Relaxed structures: Sc2ZnPb

In Sc2ZnPb, every Pb atom was replaced by Si or Sn. Each began in the structure of Sc2ZnPb, and the atoms and the lattice relaxed within its symmetry.

Sc2ZnSn (P4/mmm), held on the lattice of Sc2ZnPb, relaxed in PBEsol (VASP):
{"group": "P4/mmm", "cell": {"a": 3.471, "c": 6.837}, "sites": [["Sc", "2g", 0, 0, 0.2321], ["Sn", "1d", 0.5, 0.5, 0.5], ["Zn", "1c", 0.5, 0.5, 0]]}
